Relaxed structures: TaNbGe

A uniaxial stress strained TaNbGe along [001]. Positive strain is tensile. Indices refer to the conventional cell of the ordered crystal (Fmmm). On the tetragonal axes of the simpler crystal in which Nb and Ta aren't told apart, [001] is of the type <110>. The atoms and the rest of the lattice relaxed, so that the only stress is the imposed one.

TaNbGe (Fmmm), relaxed in LDA (GPAW):
{"group": "Fmmm", "cell": {"a": 5.223, "b": 8.629, "c": 8.633}, "sites": [["Ge", "8f", 0.25, 0.25, 0.25], ["Nb", "8h", 0, 0.1594, 0.5], ["Ta", "8i", 0, 0, 0.1595]]}

TaNbGe (Fmmm), relaxed in OFR2 (VASP):
{"group": "Fmmm", "cell": {"a": 5.268, "b": 8.704, "c": 8.719}, "sites": [["Ge", "8f", 0.25, 0.25, 0.25], ["Nb", "8h", 0, 0.1599, 0.5], ["Ta", "8i", 0, 0, 0.1598]]}

TaNbGe (Fmmm), relaxed in r2SCAN+D3(BJ)+SOC (our DFT code):
{"group": "Fmmm", "cell": {"a": 5.242, "b": 8.72, "c": 8.741}, "sites": [["Ge", "8f", 0.25, 0.25, 0.25], ["Nb", "8h", 0, 0.1604, 0.5], ["Ta", "8i", 0, 0, 0.1605]]}

TaNbGe (Fmmm), -2% uniaxial strain along [001], relaxed in r2SCAN (our DFT code):
{"group": "Fmmm", "cell": {"a": 5.33, "b": 8.598, "c": 8.772}, "sites": [["Ge", "8f", 0.25, 0.25, 0.25], ["Nb", "8i", 0, 0, 0.3413], ["Ta", "8h", 0, 0.1613, 0]]}

TaNbGe (Fmmm), -2% uniaxial strain along [001], relaxed in PBEsol (our DFT code):
{"group": "Fmmm", "cell": {"a": 5.303, "b": 8.534, "c": 8.722}, "sites": [["Ge", "8f", 0.25, 0.25, 0.25], ["Nb", "8i", 0, 0, 0.3417], ["Ta", "8h", 0, 0.1612, 0]]}

TaNbGe (Fmmm), -2% uniaxial strain along [001], relaxed in r2SCAN+D3(BJ)+SOC (our DFT code):
{"group": "Fmmm", "cell": {"a": 5.292, "b": 8.566, "c": 8.741}, "sites": [["Ge", "8f", 0.25, 0.25, 0.25], ["Nb", "8i", 0, 0, 0.3415], ["Ta", "8h", 0, 0.1615, 0]]}

TaNbGe (Fmmm), -2% uniaxial strain along [001], relaxed in HSE06 (our DFT code):
{"group": "Fmmm", "cell": {"a": 5.299, "b": 8.593, "c": 8.774}, "sites": [["Ge", "8f", 0.25, 0.25, 0.25], ["Nb", "8i", 0, 0, 0.3398], ["Ta", "8h", 0, 0.1627, 0]]}

TaNbGe (Fmmm), -1% uniaxial strain along [001], relaxed in r2SCAN (our DFT code):
{"group": "Fmmm", "cell": {"a": 5.305, "b": 8.686, "c": 8.76}, "sites": [["Ge", "8f", 0.25, 0.25, 0.25], ["Nb", "8i", 0, 0, 0.3403], ["Ta", "8h", 0, 0.1609, 0]]}

TaNbGe (Fmmm), -1% uniaxial strain along [001], relaxed in PBEsol (our DFT code):
{"group": "Fmmm", "cell": {"a": 5.278, "b": 8.621, "c": 8.71}, "sites": [["Ge", "8f", 0.25, 0.25, 0.25], ["Nb", "8i", 0, 0, 0.3407], ["Ta", "8h", 0, 0.1607, 0]]}

TaNbGe (Fmmm), -1% uniaxial strain along [001], relaxed in r2SCAN+D3(BJ)+SOC (our DFT code):
{"group": "Fmmm", "cell": {"a": 5.267, "b": 8.653, "c": 8.73}, "sites": [["Ge", "8f", 0.25, 0.25, 0.25], ["Nb", "8i", 0, 0, 0.3405], ["Ta", "8h", 0, 0.161, 0]]}

TaNbGe (Fmmm), -1% uniaxial strain along [001], relaxed in HSE06 (our DFT code):
{"group": "Fmmm", "cell": {"a": 5.271, "b": 8.68, "c": 8.766}, "sites": [["Ge", "8f", 0.25, 0.25, 0.25], ["Nb", "8i", 0, 0, 0.3386], ["Ta", "8h", 0, 0.1624, 0]]}

TaNbGe (Fmmm), +1% uniaxial strain along [001], relaxed in r2SCAN (our DFT code):
{"group": "Fmmm", "cell": {"a": 5.255, "b": 8.739, "c": 8.861}, "sites": [["Ge", "8f", 0.25, 0.25, 0.25], ["Nb", "8h", 0, 0.1617, 0.5], ["Ta", "8i", 0, 0, 0.1599]]}

TaNbGe (Fmmm), +1% uniaxial strain along [001], relaxed in PBEsol (our DFT code):
{"group": "Fmmm", "cell": {"a": 5.23, "b": 8.687, "c": 8.795}, "sites": [["Ge", "8f", 0.25, 0.25, 0.25], ["Nb", "8h", 0, 0.1611, 0.5], ["Ta", "8i", 0, 0, 0.1595]]}

TaNbGe (Fmmm), +1% uniaxial strain along [001], relaxed in r2SCAN+D3(BJ)+SOC (our DFT code):
{"group": "Fmmm", "cell": {"a": 5.217, "b": 8.712, "c": 8.828}, "sites": [["Ge", "8f", 0.25, 0.25, 0.25], ["Nb", "8h", 0, 0.1612, 0.5], ["Ta", "8i", 0, 0, 0.16]]}

TaNbGe (Fmmm), +1% uniaxial strain along [001], relaxed in HSE06 (our DFT code):
{"group": "Fmmm", "cell": {"a": 5.218, "b": 8.753, "c": 8.856}, "sites": [["Ge", "8f", 0.25, 0.25, 0.25], ["Nb", "8h", 0, 0.1632, 0.5], ["Ta", "8i", 0, 0, 0.1614]]}

TaNbGe (Fmmm), +2% uniaxial strain along [001], relaxed in r2SCAN (our DFT code):
{"group": "Fmmm", "cell": {"a": 5.229, "b": 8.732, "c": 8.949}, "sites": [["Ge", "8f", 0.25, 0.25, 0.25], ["Nb", "8h", 0, 0.1625, 0.5], ["Ta", "8i", 0, 0, 0.1594]]}

TaNbGe (Fmmm), +2% uniaxial strain along [001], relaxed in PBEsol (our DFT code):
{"group": "Fmmm", "cell": {"a": 5.206, "b": 8.676, "c": 8.883}, "sites": [["Ge", "8f", 0.25, 0.25, 0.25], ["Nb", "8h", 0, 0.1619, 0.5], ["Ta", "8i", 0, 0, 0.1589]]}

TaNbGe (Fmmm), +2% uniaxial strain along [001], relaxed in LDA (GPAW):
{"group": "Fmmm", "cell": {"a": 5.175, "b": 8.608, "c": 8.804}, "sites": [["Ge", "8f", 0.25, 0.25, 0.25], ["Nb", "8h", 0, 0.1611, 0.5], ["Ta", "8i", 0, 0, 0.1582]]}

TaNbGe (Fmmm), +2% uniaxial strain along [001], relaxed in OFR2 (VASP):
{"group": "Fmmm", "cell": {"a": 5.22, "b": 8.683, "c": 8.893}, "sites": [["Ge", "8f", 0.25, 0.25, 0.25], ["Nb", "8h", 0, 0.1618, 0.5], ["Ta", "8i", 0, 0, 0.1587]]}

TaNbGe (Fmmm), +2% uniaxial strain along [001], relaxed in r2SCAN+D3(BJ)+SOC (our DFT code):
{"group": "Fmmm", "cell": {"a": 5.192, "b": 8.705, "c": 8.915}, "sites": [["Ge", "8f", 0.25, 0.25, 0.25], ["Nb", "8h", 0, 0.162, 0.5], ["Ta", "8i", 0, 0, 0.1595]]}

TaNbGe (Fmmm), +2% uniaxial strain along [001], relaxed in HSE06 (our DFT code):
{"group": "Fmmm", "cell": {"a": 5.197, "b": 8.742, "c": 8.943}, "sites": [["Ge", "8f", 0.25, 0.25, 0.25], ["Nb", "8h", 0, 0.164, 0.5], ["Ta", "8i", 0, 0, 0.1608]]}

TaNbGe (Fmmm), +2% uniaxial strain along [001], other dimensions held, relaxed in r2SCAN (our DFT code):
{"group": "Fmmm", "cell": {"a": 5.28, "b": 8.749, "c": 8.949}, "sites": [["Ge", "8f", 0.25, 0.25, 0.25], ["Nb", "8h", 0, 0.1624, 0.5], ["Ta", "8i", 0, 0, 0.1594]]}

TaNbGe (Fmmm), +2% uniaxial strain along [001], other dimensions held, relaxed in PBEsol (our DFT code):
{"group": "Fmmm", "cell": {"a": 5.253, "b": 8.698, "c": 8.883}, "sites": [["Ge", "8f", 0.25, 0.25, 0.25], ["Nb", "8h", 0, 0.1619, 0.5], ["Ta", "8i", 0, 0, 0.159]]}

TaNbGe (Fmmm), +2% uniaxial strain along [001], other dimensions held, relaxed in r2SCAN+D3(BJ)+SOC (our DFT code):
{"group": "Fmmm", "cell": {"a": 5.242, "b": 8.72, "c": 8.915}, "sites": [["Ge", "8f", 0.25, 0.25, 0.25], ["Nb", "8h", 0, 0.1618, 0.5], ["Ta", "8i", 0, 0, 0.1596]]}

TaNbGe (Fmmm), +2% uniaxial strain along [001], other dimensions held, relaxed in HSE06 (our DFT code):
{"group": "Fmmm", "cell": {"a": 5.243, "b": 8.761, "c": 8.943}, "sites": [["Ge", "8f", 0.25, 0.25, 0.25], ["Nb", "8h", 0, 0.1639, 0.5], ["Ta", "8i", 0, 0, 0.1609]]}
